Relaxed structures: La4PdAg3

One point defect at a time was put into La4PdAg3: Ag vacancy (site 1 of 3); Ag vacancy (site 3 of 3); Ag-on-La antisite (next to 3 Ag and 4 Pd). The perfect cell has 32 atoms. Its lattice was held, and the atoms relaxed.

A neutral Ag vacancy (site 1 of 3) in La4PdAg3 (Pmm2), 32-atom cell, relaxed in r2SCAN:
{"group": "Fmm2", "cell": {"a": 9.782, "b": 16.142, "c": 22.711}, "sites": [["Ag", "4a", 0, 0, 0.9626], ["Ag", "8c", 0, 0.1231, 0.7132], ["Ag", "8c", 0, 0.1246, 0.2155], ["Ag", "8c", 0, 0.2499, 0.9639], ["Ag", "16e", 0.2496, 0.1244, 0.6369], ["La", "4a", 0, 0, 0.1039], ["La", "4a", 0, 0, 0.6005], ["La", "8b", 0.25, 0.25, 0.2503], ["La", "8c", 0, 0.1195, 0.3601], ["La", "8c", 0, 0.1263, 0.8564], ["La", "8c", 0, 0.25, 0.6049], ["La", "8d", 0.2492, 0, 0.2488], ["La", "16e", 0.2483, 0.1236, 0.4864], ["Pd", "8b", 0.25, 0.25, 0.3848], ["Pd", "8d", 0.246, 0, 0.8817]]}

A neutral Ag vacancy (site 1 of 3) in La4PdAg3 (Pmm2), 32-atom cell, relaxed in PBEsol:
{"group": "Fmm2", "cell": {"a": 9.613, "b": 15.819, "c": 22.423}, "sites": [["Ag", "4a", 0, 0, 0.9619], ["Ag", "8c", 0, 0.1225, 0.7119], ["Ag", "8c", 0, 0.1248, 0.2148], ["Ag", "8c", 0, 0.2483, 0.9627], ["Ag", "16e", 0.2498, 0.1245, 0.6378], ["La", "4a", 0, 0, 0.1028], ["La", "4a", 0, 0, 0.598], ["La", "8b", 0.25, 0.25, 0.2515], ["La", "8c", 0, 0.1199, 0.3591], ["La", "8c", 0, 0.1256, 0.855], ["La", "8c", 0, 0.2496, 0.1035], ["La", "8d", 0.249, 0, 0.2496], ["La", "16e", 0.2468, 0.1235, 0.4882], ["Pd", "8b", 0.25, 0.25, 0.3856], ["Pd", "8d", 0.2467, 0, 0.8825]]}

A neutral Ag vacancy (site 3 of 3) in La4PdAg3 (Pmm2), 32-atom cell, relaxed in r2SCAN:
{"group": "Fmm2", "cell": {"a": 9.782, "b": 16.142, "c": 22.711}, "sites": [["Ag", "4a", 0, 0, 0.0888], ["Ag", "8b", 0.25, 0.25, 0.012], ["Ag", "8c", 0, 0.1226, 0.837], ["Ag", "8c", 0, 0.125, 0.3396], ["Ag", "8c", 0, 0.2494, 0.5899], ["Ag", "8d", 0.2464, 0, 0.0122], ["La", "4a", 0, 0, 0.2308], ["La", "4a", 0, 0, 0.7275], ["La", "8b", 0.25, 0.25, 0.3619], ["La", "8c", 0, 0.1213, 0.4832], ["La", "8c", 0, 0.1271, 0.9796], ["La", "8c", 0, 0.2499, 0.7314], ["La", "8d", 0.2493, 0, 0.3625], ["La", "16e", 0.2495, 0.1252, 0.1237], ["Pd", "16e", 0.2495, 0.1235, 0.7582]]}

A neutral Ag vacancy (site 3 of 3) in La4PdAg3 (Pmm2), 32-atom cell, relaxed in PBEsol:
{"group": "Fmm2", "cell": {"a": 9.613, "b": 15.819, "c": 22.423}, "sites": [["Ag", "4a", 0, 0, 0.0883], ["Ag", "8b", 0.25, 0.25, 0.013], ["Ag", "8c", 0, 0.1221, 0.8352], ["Ag", "8c", 0, 0.1249, 0.3382], ["Ag", "8c", 0, 0.2487, 0.0887], ["Ag", "8d", 0.2479, 0, 0.0133], ["La", "4a", 0, 0, 0.2296], ["La", "4a", 0, 0, 0.7253], ["La", "8b", 0.25, 0.25, 0.364], ["La", "8c", 0, 0.1221, 0.4814], ["La", "8c", 0, 0.126, 0.9781], ["La", "8c", 0, 0.2496, 0.23], ["La", "8d", 0.2492, 0, 0.3645], ["La", "16e", 0.2483, 0.125, 0.625], ["Pd", "16e", 0.2498, 0.1237, 0.2593]]}

A neutral Ag-on-La antisite (next to 3 Ag and 4 Pd) in La4PdAg3 (Pmm2), 32-atom cell, relaxed in r2SCAN:
{"group": "Fmm2", "cell": {"a": 9.782, "b": 16.142, "c": 22.711}, "sites": [["Ag", "4a", 0, 0, 0.0907], ["Ag", "4a", 0, 0, 0.2215], ["Ag", "4a", 0, 0, 0.5909], ["Ag", "8b", 0.25, 0.25, 0.0151], ["Ag", "8c", 0, 0.1181, 0.3274], ["Ag", "8c", 0, 0.1239, 0.8399], ["Ag", "8c", 0, 0.2442, 0.5893], ["Ag", "8d", 0.2494, 0, 0.5132], ["La", "4a", 0, 0, 0.7319], ["La", "8b", 0.25, 0.25, 0.3622], ["La", "8c", 0, 0.1222, 0.4776], ["La", "8c", 0, 0.1247, 0.982], ["La", "8c", 0, 0.2491, 0.7297], ["La", "8d", 0.2442, 0, 0.3576], ["La", "16e", 0.2402, 0.1214, 0.1297], ["Pd", "16e", 0.2409, 0.1284, 0.7598]]}

A neutral Ag-on-La antisite (next to 3 Ag and 4 Pd) in La4PdAg3 (Pmm2), 32-atom cell, relaxed in PBEsol:
{"group": "Fmm2", "cell": {"a": 9.613, "b": 15.819, "c": 22.423}, "sites": [["Ag", "4a", 0, 0, 0.0903], ["Ag", "4a", 0, 0, 0.2219], ["Ag", "4a", 0, 0, 0.5895], ["Ag", "8b", 0.25, 0.25, 0.0157], ["Ag", "8c", 0, 0.1159, 0.3267], ["Ag", "8c", 0, 0.1239, 0.8386], ["Ag", "8c", 0, 0.2424, 0.589], ["Ag", "8d", 0.2499, 0, 0.5141], ["La", "4a", 0, 0, 0.7304], ["La", "8b", 0.25, 0.25, 0.3628], ["La", "8c", 0, 0.1226, 0.4759], ["La", "8c", 0, 0.1257, 0.9811], ["La", "8c", 0, 0.2495, 0.7291], ["La", "8d", 0.2467, 0, 0.3612], ["La", "16e", 0.2391, 0.1213, 0.1302], ["Pd", "16e", 0.2425, 0.1249, 0.7599]]}
